Relaxed structures: ZrNbN2

In ZrNbN2, every Zr atom was replaced by Ti, Mo or Hf. Each began in the structure of ZrNbN2, and the atoms and the lattice relaxed within its symmetry.

HfNbN2 (R-3m), unstable to distortion according to a learned potential, relaxed in PBE (VASP):
{"group": "R-3m", "cell": {"a": 3.167, "c": 15.521}, "sites": [["Hf", "3b", 0, 0, 0.5], ["N", "6c", 0, 0, 0.2476], ["Nb", "3a", 0, 0, 0]]}

MoNbN2 (R-3m), held on the lattice of ZrNbN2, relaxed in PBE (VASP):
{"group": "R-3m", "cell": {"a": 3.191, "c": 15.541}, "sites": [["Mo", "3b", 0, 0, 0.5], ["N", "6c", 0, 0, 0.2504], ["Nb", "3a", 0, 0, 0]]}
